Relaxed structures: Ga2Al3As3Sb2

In Ga2Al3As3Sb2, every Ga atom was replaced by B or In. Each began in the structure of Ga2Al3As3Sb2, and the atoms and the lattice relaxed within its symmetry.

Ga2Al3As3Sb2 (R3m), relaxed in PBEsol (VASP):
{"group": "R3m", "cell": {"a": 4.149, "c": 50.755}, "sites": [["Al", "3a", 0, 0, 0.1951], ["Al", "3a", 0, 0, 0.4015], ["Al", "3a", 0, 0, 0.7983], ["As", "3a", 0, 0, 0.1466], ["As", "3a", 0, 0, 0.353], ["As", "3a", 0, 0, 0.7497], ["Ga", "3a", 0, 0, 0.0047], ["Ga", "3a", 0, 0, 0.6002], ["Sb", "3a", 0, 0, 0.5484], ["Sb", "3a", 0, 0, 0.9526]]}

In2Al3As3Sb2 (P1), held on the lattice of Ga2Al3As3Sb2, relaxed in PBEsol (VASP):
10
Lattice="-4.1489 -0.0004 -0.0003 -2.0741 3.5935 -0.0003 2.0733 -1.1971 -16.9207" pbc="T T T"
Sb -4.153 2.389 -14.559
In -2.079 1.19 -13.384
Sb -2.074 1.201 -10.679
Al 0 0.003 -9.754
As 0 0.001 -7.349
Al -4.149 2.396 -6.694
As -4.149 2.397 -4.281
Al -2.074 1.199 -3.629
As -2.073 1.2 -1.235
In 0.002 0.003 -0.352
